Relaxed structures: SnGeS4

The amount of Cl in SnGeS4 was varied, by putting it in place of one S atom (site 2 of 4) in cells of 24 and 6 atoms. In each cell the atoms and the lattice relaxed.

Cl substituting for S (site 2 of 4) in SnGeS4 (P3m1), 6.25% Cl, relaxed in r2SCAN+D3(BJ) (VASP):
{"group": "P3m1", "cell": {"a": 7.102, "c": 11.842}, "sites": [["Cl", "1a", 0, 0, 0.2496], ["Ge", "1c", "2/3", "1/3", 0.1273], ["Ge", "3d", 0.1747, 0.3494, 0.1178], ["S", "1b", "1/3", "2/3", 0.0013], ["S", "1b", "1/3", "2/3", 0.5], ["S", "1c", "2/3", "1/3", 0.7537], ["S", "3d", 0.0044, 0.5022, 0.2375], ["S", "3d", 0.1663, 0.3325, 0.7528], ["S", "3d", 0.3282, 0.1641, 0.013], ["S", "3d", 0.3342, 0.1671, 0.4998], ["Sn", "1a", 0, 0, 0.6256], ["Sn", "3d", 0.0001, 0.5, 0.6266]]}

Cl substituting for S (site 2 of 4) in SnGeS4 (P3m1), 6.25% Cl, relaxed in PBE+D3(BJ) (GPAW):
{"group": "P3m1", "cell": {"a": 7.113, "c": 11.623}, "sites": [["Cl", "1a", 0, 0, 0.2517], ["Ge", "1c", "2/3", "1/3", 0.1264], ["Ge", "3d", 0.1747, 0.3494, 0.1177], ["S", "1b", "1/3", "2/3", 0.4967], ["S", "1b", "1/3", "2/3", 0.9972], ["S", "1c", "2/3", "1/3", 0.7582], ["S", "3d", 0.0039, 0.502, 0.2408], ["S", "3d", 0.166, 0.3321, 0.7569], ["S", "3d", 0.3285, 0.1642, 0.009], ["S", "3d", 0.3347, 0.1674, 0.4965], ["Sn", "1a", 0, 0, 0.6256], ["Sn", "3d", 0.0001, 0.5001, 0.6273]]}

Cl substituting for S (site 2 of 4) in SnGeS4 (P3m1), 25% Cl, relaxed in r2SCAN+D3(BJ) (VASP):
6
Lattice="3.5999 0 0 -1.8 3.1176 0 0 0 11.9807" pbc="T T T"
S 0 0 0.062
Ge 1.8 1.039 1.319
Cl 0 2.078 3.004
S 0 0 6.043
Sn 0 2.078 7.52
S 1.8 1.039 9.008

Cl substituting for S (site 2 of 4) in SnGeS4 (P3m1), 25% Cl, relaxed in PBE+D3(BJ) (GPAW):
6
Lattice="3.6085 0 0 -1.8042 3.125 0 0 0 11.8293" pbc="T T T"
S 0 0 0.007
Ge 1.804 1.042 1.284
Cl 0 2.083 2.971
S 0 0 5.956
Sn 0 2.083 7.448
S 1.804 1.042 8.95
